Tetragonal Y4Ru3In from first principles

Y4Ru3In was modelled from Sc4Ru3In (P4/mmm) by replacing Sc by Y.

The geometry is from r2SCAN (our DFT code, 500 eV cutoff) under symmetry constraints. Single-point runs followed with the hybrid HSE06 (our DFT code). Values from PBEsol (our DFT code) follow a separate relaxation.

Computing times, on virtual CPUs of a shared AMD EPYC server
Method | k-points | One run
r2SCAN (our DFT code) | 8×8×6 | 69 s on 1 CPU
PBEsol (our DFT code) | 8×8×6 | 45 s on 1 CPU
rMS-RPBEl (VASP) | 8×8×6 | not given
r2SCAN+rVV10 (VASP) | 8×8×6 | not given
HSE06 (our DFT code) | 7×7×5 | 62 s on 6 CPUs
HSE12s (our DFT code) | 7×7×5 | 57 s on 6 CPUs
PBEsol+DMFT (w2dynamics) | 8×8×6 | not given
One run is the wall time to compute the 8-atom cell from scratch, at fixed geometry with those k-points, plus any analysis of its bands, orbitals and charges, which differs between methods. DMFT's k-points and times are for primitive cells, which can have fewer atoms, and one run covers its bands and all the iterations of its loop.

The resistivity is only the part that phonons cause in a perfect, ordered crystal, by the Boltzmann equation with harmonic phonons and no thermal expansion. In tests, half of 74 compounds measured 1.1 to 2 times r2SCAN's value, or 1.2 to 2.1 times PBEsol's, in part from their defects. A quarter measured more, carbides often several times as much, and a few about a third less than was computed. The mean over directions is the inverse of the mean conductivity, and is near a polycrystal's value. HSE06 tends to make a metal's bands too wide and its moments too large, so a GGA is often nearer to measurement. The density of states is a broadened average over interpolated bands, and can be 20% or more from the value at the Fermi level itself.

The crystal is tetragonal (P4/mmm). Its primitive cell in POSCAR format:
Y4Ru3In
1.0
4.8754 0 0
0 4.8754 0
0 0 7.1312
Y Ru In
4 3 1
Direct
0 0.5 0.2325
0 0.5 0.7675
0.5 0 0.2325
0.5 0 0.7675
0 0 0
0 0 0.5
0.5 0.5 0
0.5 0.5 0.5

At 0 K, r2SCAN finds no imaginary vibration in a supercell of 144 atoms.

Property | r2SCAN | HSE06 | PBEsol
Formation energy (eV/atom) | −0.389 | n/a | −0.304
Volume per atom (Å³) | 21.19 | n/a | 20.48
Resistivity from phonons at 300 K (mean over directions), in μΩ cm | 14.9 | n/a | 15.3
Bulk modulus (GPa) | n/a | n/a | 107
Density of states at E_F (states/eV per atom) | 0.55 | 0.44 | 0.58
Shear modulus (GPa) | n/a | n/a | 41

It has no band gap in r2SCAN, and the states at the Fermi level are mainly Ru d and Y d. It has none in HSE06 or HSE12s either. Dynamical mean-field theory (PBEsol+DMFT in w2dynamics; U = 4.7 eV and J = 0.62 eV on Ru d) describes the paramagnet at 600 K. Such results depend on U and J. The paramagnet is a Fermi liquid. It has a mass enhancement of 1.1 and no large unscreened d moment.